Crystal record: CaCoF4 (Cmmm)

CaCoF4 was built from MgCoF4 (Cmmm; itself made from CoF2 by substitution) by replacing Mg by Ca.

PBEsol: plane-wave DFT (GPAW), gave the structure
mBJ: DFT with a model potential (VASP), at the PBEsol geometry
PBEsol+U: plane-wave DFT (VASP; U = 3.32 eV on Co d, U = 5 eV on Zn d), relaxed for itself
PET-OMat-S: machine-learned potential, relaxed for itself

Computing times, on virtual CPUs of a shared server
Method | k-points | One run
PBEsol (GPAW) | 5×5×8 | 91 s on 2 CPUs
PBEsol+U (VASP) | 5×5×8 | not given
mBJ (VASP) | 5×5×8 | not given
PET-OMat-S | n/a | under 1 s on 1 CPU
One run is the wall time to compute the 6-atom cell from scratch, at fixed geometry with those k-points, plus any analysis of its bands, orbitals and charges, which differs between methods.

Bulk CaCoF4 was computed with parallel spins. At its relaxed geometry under PBEsol, the lower of two antiparallel starts ends within 15 meV per magnetic atom, so the true order is left open.

The crystal is orthorhombic (Cmmm). Its primitive cell in extended XYZ format, in Å:
6
Lattice="3.4336 -3.4947 0 3.4336 3.4947 0 0 0 3.3714" pbc="T T T"
F 3.434 -1.251 0
F 3.434 1.251 0
F 1.455 0 1.686
F 5.413 0 1.686
Ca 0 0 0
Co 3.434 0 1.686

Ca has 6 F at 2.23 to 2.24 Å; Co has 6 F at 1.98 to 2.10 Å.

Property | Method and value
Band gap (eV) | PBEsol gives 0.20, mBJ gives 6.02, PBEsol+U gives 2.99
Formation energy (eV/atom) | PBEsol gives −2.714
Spin moment per atom (μB) | PBEsol gives 0.50, mBJ gives 0.50, PBEsol+U gives 0.50
Volume per atom (Å³) | PBEsol gives 13.49, PBEsol+U gives 13.42, PET-OMat-S gives 14.15
Bulk modulus (GPa) | PET-OMat-S gives 79
Highest TO phonon at Γ (cm⁻¹) | PBEsol gives 479, PET-OMat-S gives 455

The PBEsol gap is so narrow that the bands may be crossed or inverted.

At 0 K, PBEsol finds no imaginary vibration at the zone centre, though PET-OMat-S finds it unstable, with imaginary vibration in a supercell of 48 atoms (down to 36i cm⁻¹).